HfNiPb (F-43m)

This crystal was derived from HfNiSn (F-43m) by replacing Sn by Pb.

How was it computed?
Structure relaxed by PBEsol in the program GPAW. Also run on that structure: G0W0@PBE (VASP). Relaxed separately: the machine-learned potential PET-OMat-S and LAK (VASP).

Computing times, on virtual CPUs of a shared server
Method | k-points | One run
PBEsol (GPAW) | 8×8×8 | 34 s on 2 CPUs
LAK (VASP) | 8×8×8 | not given
G0W0@PBE (VASP) | 4×4×4 | not given
PET-OMat-S | n/a | under 1 s on 1 CPU
One run is the wall time to compute the 3-atom cell from scratch, at fixed geometry with those k-points, plus any analysis of its bands, orbitals and charges, which differs between methods.

The G0W0@PBE gap is rough, as its k-mesh is coarse. The properties listed below are for a state with no moment on Ni. Spin-orbit coupling is left out of the properties listed below, though the crystal holds Pb.

Where are the atoms?
The crystal is cubic (F-43m). Its primitive cell in fractional coordinates:
a, b, c = 4.329, 4.329, 4.329 Å; α, β, γ = 60°, 60°, 60°
Ni 0.25 0.25 0.25
Pb 0.5 0.5 0.5
Hf 0 0 0

What does the calculation predict?
Band gap (eV): PBEsol gives 0.26, G0W0@PBE gives 0.88, LAK gives 0.43
Formation energy (eV/atom): PBEsol gives −0.395, PET-OMat-S gives −0.307, LAK gives −0.211
Volume per atom (Å³): PBEsol gives 19.13, PET-OMat-S gives 19.88, LAK gives 20.44
Bulk modulus (GPa): PBEsol gives 131, PET-OMat-S gives 119
Shear modulus (GPa): PBEsol gives 73, PET-OMat-S gives 66
Debye temperature from elasticity (K): PBEsol gives 296, PET-OMat-S gives 282
Highest TO phonon at Γ (cm⁻¹): PBEsol gives 218, PET-OMat-S gives 204, LAK gives 217

What is known of its stability?
At 0 K, PBEsol finds no imaginary vibration at the zone centre.